Relaxed structures: TaSn3Se8

In a sheet of TaSn3Se8, one Sn atom in 6 (site 1 of 2) was replaced by Nb, In or Sb. All runs used one cell of 24 atoms, in which the atoms and the in-plane lattice relaxed.

Nb substituting for Sn (site 1 of 2) in a sheet of TaSn3Se8, 1 in 6, relaxed in r2SCAN (VASP):
24
Lattice="7.4452 6.7397 0 -7.4452 6.7397 0 0 0 16.2226" pbc="T T F"
Se 3.723 4.502 6.548
Se -3.723 4.621 6.573
Se -0.009 4.639 6.582
Se 1.721 7.727 6.554
Se 5.725 7.727 6.554
Se -5.542 7.88 6.587
Se -1.903 7.88 6.587
Se 0.009 11.379 6.582
Sn -1.86 3.253 8.015
Sn 1.86 9.992 8.015
Ta -7.209 6.74 8.111
Nb -3.723 6.74 8.111
Ta -0.236 6.74 8.111
Sn 3.723 6.74 8.111
Sn 1.86 3.487 8.208
Sn -1.86 10.227 8.208
Se 0.009 2.1 9.64
Se -5.542 5.6 9.636
Se -1.903 5.6 9.636
Se -0.009 8.84 9.64
Se -3.723 8.858 9.65
Se 1.721 5.753 9.669
Se 5.725 5.753 9.669
Se 3.723 8.977 9.674

Nb substituting for Sn (site 1 of 2) in a sheet of TaSn3Se8, 1 in 6, relaxed in PBEsol (VASP):
24
Lattice="7.3313 6.707 0 -7.3313 6.707 0 0 0 16.2226" pbc="T T F"
Se -3.666 4.661 6.483
Se 1.666 7.616 6.505
Se 5.665 7.616 6.505
Se 3.666 4.438 6.631
Se 0.066 4.641 6.586
Se -5.434 7.907 6.62
Se -1.897 7.907 6.62
Se -0.066 11.348 6.586
Sn -1.829 3.22 7.869
Sn 1.829 9.927 7.869
Ta -7.054 6.707 8.111
Nb -3.666 6.707 8.111
Ta -0.277 6.707 8.111
Sn 3.666 6.707 8.111
Sn 1.829 3.487 8.353
Sn -1.829 10.194 8.353
Se -0.066 2.066 9.637
Se -5.434 5.507 9.602
Se -1.897 5.507 9.602
Se 0.066 8.773 9.637
Se 3.666 8.976 9.592
Se 1.666 5.798 9.718
Se 5.665 5.798 9.718
Se -3.666 8.753 9.74

In substituting for Sn (site 1 of 2) in a sheet of TaSn3Se8, 1 in 6, relaxed in r2SCAN (VASP):
24
Lattice="7.6205 6.6556 0 -7.6205 6.6556 0 0 0 16.2226" pbc="T T F"
Se -5.875 7.787 6.529
Se -1.746 7.787 6.529
Se 3.81 4.429 6.55
Se -3.81 4.501 6.554
Se 0.005 4.542 6.576
Se 1.834 7.647 6.573
Se 5.787 7.647 6.573
Se -0.005 11.197 6.576
Sn -1.902 3.26 8.04
Sn 1.902 9.916 8.04
Ta -7.44 6.656 8.111
In -3.81 6.656 8.111
Ta -0.18 6.656 8.111
Sn 3.81 6.656 8.111
Sn 1.902 3.395 8.183
Sn -1.902 10.051 8.183
Se -0.005 2.114 9.646
Se 1.834 5.665 9.649
Se 5.787 5.665 9.649
Se 0.005 8.77 9.646
Se -5.875 5.524 9.693
Se -1.746 5.524 9.693
Se -3.81 8.81 9.669
Se 3.81 8.882 9.672

In substituting for Sn (site 1 of 2) in a sheet of TaSn3Se8, 1 in 6, relaxed in PBEsol (VASP):
24
Lattice="7.5349 6.6135 0 -7.5349 6.6135 0 0 0 16.2226" pbc="T T F"
Se -3.767 4.522 6.476
Se 1.793 7.535 6.532
Se 5.741 7.535 6.532
Se 3.767 4.368 6.616
Se 0.064 4.528 6.572
Se -5.808 7.784 6.55
Se -1.727 7.784 6.55
Se -0.064 11.141 6.572
Sn -1.875 3.226 7.93
Sn 1.875 9.84 7.93
Ta -7.333 6.613 8.111
In -3.767 6.613 8.111
Ta -0.202 6.613 8.111
Sn 3.767 6.613 8.111
Sn 1.875 3.387 8.292
Sn -1.875 10.001 8.292
Se 3.767 8.859 9.606
Se -0.064 2.086 9.65
Se -5.808 5.443 9.672
Se -1.727 5.443 9.672
Se 1.793 5.692 9.69
Se 5.741 5.692 9.69
Se -3.767 8.705 9.746
Se 0.064 8.699 9.65

Sb substituting for Sn (site 1 of 2) in a sheet of TaSn3Se8, 1 in 6, relaxed in r2SCAN (VASP):
24
Lattice="7.6499 6.6849 0 -7.6499 6.6849 0 0 0 16.2226" pbc="T T F"
Se -3.825 4.419 6.385
Se 1.838 7.623 6.521
Se 5.812 7.623 6.521
Se 3.825 4.401 6.648
Se 0.074 4.548 6.594
Se -5.891 7.82 6.612
Se -1.759 7.82 6.612
Se -0.074 11.233 6.594
Sn -1.917 3.259 7.899
Sn 1.917 9.944 7.899
Ta -7.533 6.685 8.111
Sb -3.825 6.685 8.111
Ta -0.117 6.685 8.111
Sn 3.825 6.685 8.111
Sn 1.917 3.426 8.324
Sn -1.917 10.111 8.324
Se -0.074 2.136 9.628
Se -5.891 5.55 9.611
Se -1.759 5.55 9.611
Se 0.074 8.821 9.628
Se 3.825 8.969 9.574
Se 1.838 5.747 9.702
Se 5.812 5.747 9.702
Se -3.825 8.95 9.838

Sb substituting for Sn (site 1 of 2) in a sheet of TaSn3Se8, 1 in 6, relaxed in PBEsol (VASP):
24
Lattice="7.5742 6.6297 0 -7.5742 6.6297 0 0 0 16.2226" pbc="T T F"
Se -3.787 4.435 6.304
Se 1.806 7.5 6.479
Se 5.769 7.5 6.479
Se 0.137 4.526 6.592
Se -5.834 7.806 6.643
Se -1.74 7.806 6.643
Se -0.137 11.155 6.592
Se 3.787 4.329 6.718
Sn -1.894 3.227 7.791
Sn 1.894 9.856 7.791
Ta -7.454 6.63 8.111
Sb -3.787 6.63 8.111
Ta -0.121 6.63 8.111
Sn 3.787 6.63 8.111
Sn 1.894 3.403 8.432
Sn -1.894 10.033 8.432
Se 3.787 8.931 9.505
Se -0.137 2.104 9.63
Se -5.834 5.453 9.579
Se -1.74 5.453 9.579
Se 0.137 8.734 9.63
Se 1.806 5.76 9.744
Se 5.769 5.76 9.744
Se -3.787 8.825 9.919
